Cd2Mg5ZnTe8 (Amm2)

Cd2Mg5ZnTe8 was derived from CdZn3Te4 (Pmm2; itself made from ZnTe by substitution) by replacing 83.3% of the Zn by Mg in an ordered pattern.

The geometry is from HSE06 (VASP, 450 eV cutoff) under symmetry constraints. Values from r2SCAN (VASP) and the machine-learned potential PET-OMat-S follow a separate relaxation.

Computing times, on virtual CPUs of a shared Intel Xeon server
Method | k-points | One run
HSE06 (VASP) | 2×2×2 | not given
r2SCAN (VASP) | 3×3×3 | not given
SCAN (GPAW) | 3×3×3 | 15 min on 8 CPUs
mTASK (VASP) | 3×3×3 | not given
RS-DDH (VASP) | 2×2×2 | not given
PET-OMat-S | n/a | under 1 s on 1 CPU
One run is the wall time to compute the 16-atom cell from scratch, at fixed geometry with those k-points, plus any analysis of its bands, orbitals and charges, which differs between methods. One run of RS-DDH (VASP) leaves out the run for its permittivity. Semilocal runs correct the energies, forces and stresses of HSE06 (VASP) for a coarse k-mesh, and a single run's time leaves them out.

Spin-orbit coupling is left out of the properties listed below, though the crystal holds Te. The HSE06 k-mesh is coarse, which can put its gap about 0.05 eV off.

The crystal is orthorhombic (Amm2). Its primitive cell in extended XYZ format, in Å:
16
Lattice="-4.561 0 -6.4351 4.561 0 -6.4351 0 -9.1161 0" pbc="T T T"
Mg 0.001 -6.884 -9.653
Mg -0.001 -6.884 -3.218
Mg 0.001 -2.232 -9.653
Mg -0.001 -2.232 -3.218
Mg 2.28 0 -6.423
Zn -2.28 0 -6.444
Cd -2.28 -4.558 -6.444
Cd 2.28 -4.558 -6.433
Te -0.004 -4.558 -11.19
Te 0.004 -4.558 -4.755
Te 0.073 0 -11.336
Te -0.073 0 -4.901
Te 2.28 -6.873 -8.061
Te -2.28 -6.943 -8.023
Te 2.28 -2.243 -8.061
Te -2.28 -2.174 -8.023

Property | HSE06 | r2SCAN | PET-OMat-S
Band gap (eV) | 2.48 | 2.14 | n/a
Formation energy (eV/atom) | −0.863 | −0.865 | −0.720
Volume per atom (Å³) | 33.44 | 33.40 | 34.33
Bulk modulus (GPa) | n/a | n/a | 35

In HSE06 the gap is direct in this ordered cell; the valence edge is mainly Te p. LDA in the program GPAW disagrees on the band gap, giving 1.40 eV. mTASK in the program VASP disagrees on the band gap, giving 3.18 eV.

At 0 K, PET-OMat-S finds no imaginary vibration in a supercell of 64 atoms. Its HSE06 energy of mixing from CdZn3Te4 and CdMg3Te4 in the Pmm2 structure is +4 meV/atom.